Relaxed structures: TiPt

One point defect at a time was put into TiPt: Pt vacancy; Ti-on-Pt antisite; O interstitial. The perfect cell has 32 atoms. Its lattice was held, and the atoms relaxed.

TiPt (P4/mmm), relaxed in r2SCAN:
{"group": "P4/mmm", "cell": {"a": 2.807, "c": 3.873}, "sites": [["Pt", "1d", 0.5, 0.5, 0.5], ["Ti", "1a", 0, 0, 0]]}

A neutral Pt vacancy in TiPt (P4/mmm), 32-atom cell, relaxed in r2SCAN:
{"group": "I4/mmm", "cell": {"a": 7.94, "c": 15.491}, "sites": [["Pt", "2a", 0, 0, 0], ["Pt", "4c", 0, 0.5, 0], ["Pt", "4d", 0, 0.5, 0.25], ["Pt", "4e", 0, 0, 0.2612], ["Pt", "8f", 0.25, 0.25, 0.25], ["Pt", "8h", 0.2487, 0.2487, 0.5], ["Ti", "16n", 0, 0.2458, 0.1273], ["Ti", "16n", 0, 0.2527, 0.3795]]}

A neutral Pt vacancy in TiPt (P4/mmm), 32-atom cell, relaxed in PBEsol:
{"group": "I4/mmm", "cell": {"a": 7.876, "c": 15.436}, "sites": [["Pt", "2a", 0, 0, 0], ["Pt", "4c", 0, 0.5, 0], ["Pt", "4d", 0, 0.5, 0.25], ["Pt", "4e", 0, 0, 0.2581], ["Pt", "8f", 0.25, 0.25, 0.25], ["Pt", "8h", 0.2489, 0.2489, 0.5], ["Ti", "16n", 0, 0.2471, 0.1269], ["Ti", "16n", 0, 0.2516, 0.3791]]}

A neutral Ti-on-Pt antisite in TiPt (P4/mmm), 32-atom cell, relaxed in r2SCAN:
{"group": "I4/mmm", "cell": {"a": 7.94, "c": 15.491}, "sites": [["Pt", "2a", 0, 0, 0], ["Pt", "4c", 0, 0.5, 0], ["Pt", "4d", 0, 0.5, 0.25], ["Pt", "4e", 0, 0, 0.2591], ["Pt", "8f", 0.25, 0.25, 0.25], ["Pt", "8h", 0.2467, 0.2467, 0.5], ["Ti", "2b", 0, 0, 0.5], ["Ti", "16n", 0, 0.2431, 0.1242], ["Ti", "16n", 0, 0.2591, 0.3728]]}

A neutral Ti-on-Pt antisite in TiPt (P4/mmm), 32-atom cell, relaxed in PBEsol:
{"group": "I4/mmm", "cell": {"a": 7.876, "c": 15.436}, "sites": [["Pt", "2a", 0, 0, 0], ["Pt", "4c", 0, 0.5, 0], ["Pt", "4d", 0, 0.5, 0.25], ["Pt", "4e", 0, 0, 0.2573], ["Pt", "8f", 0.25, 0.25, 0.25], ["Pt", "8h", 0.247, 0.247, 0.5], ["Ti", "2b", 0, 0, 0.5], ["Ti", "16n", 0, 0.2438, 0.1242], ["Ti", "16n", 0, 0.2584, 0.3729]]}

A neutral O interstitial in TiPt (P4/mmm), 32-atom cell, relaxed in r2SCAN:
{"group": "I4/mmm", "cell": {"a": 7.94, "c": 15.491}, "sites": [["O", "2a", 0, 0, 0], ["Pt", "4e", 0, 0, 0.1441], ["Pt", "4e", 0, 0, 0.3785], ["Pt", "8g", 0, 0.5, 0.1241], ["Pt", "16m", 0.2495, 0.2495, 0.1247], ["Ti", "8i", 0, 0.2536, 0], ["Ti", "8j", 0, 0.2498, 0.5], ["Ti", "16n", 0, 0.2521, 0.2531]]}

A neutral O interstitial in TiPt (P4/mmm), 32-atom cell, relaxed in PBEsol:
{"group": "I4/mmm", "cell": {"a": 7.876, "c": 15.436}, "sites": [["O", "2a", 0, 0, 0], ["Pt", "4e", 0, 0, 0.1426], ["Pt", "4e", 0, 0, 0.3772], ["Pt", "8g", 0, 0.5, 0.1239], ["Pt", "16m", 0.2496, 0.2496, 0.125], ["Ti", "8i", 0, 0.2543, 0], ["Ti", "8j", 0, 0.2486, 0.5], ["Ti", "16n", 0, 0.2521, 0.2527]]}
